Relaxed structures: Zn2HfSnO6

In Zn2HfSnO6, every Sn atom was replaced by Si or Ge. Each began in the structure of Zn2HfSnO6, and the atoms and the lattice relaxed within its symmetry.

Zn2HfSiO6 (R3), relaxed in PBEsol (VASP):
{"group": "R3", "cell": {"a": 5.053, "c": 13.456}, "sites": [["Hf", "3a", 0, 0, 0.4993], ["O", "9b", 0.0288, 0.2988, 0.0856], ["O", "9b", 0.0579, 0.7063, 0.5969], ["Si", "3a", 0, 0, 0.0036], ["Zn", "3a", 0, 0, 0.2328], ["Zn", "3a", 0, 0, 0.7195]]}

Zn2HfGeO6 (R3), held on the lattice of Zn2HfSnO6, relaxed in PBEsol (VASP):
{"group": "R3", "cell": {"a": 5.273, "c": 14.179}, "sites": [["Ge", "3a", 0, 0, 0.9997], ["Hf", "3a", 0, 0, 0.4997], ["O", "9b", 0.0054, 0.6273, 0.7424], ["O", "9b", 0.0448, 0.3388, 0.5903], ["Zn", "3a", 0, 0, 0.2829], ["Zn", "3a", 0, 0, 0.7167]]}
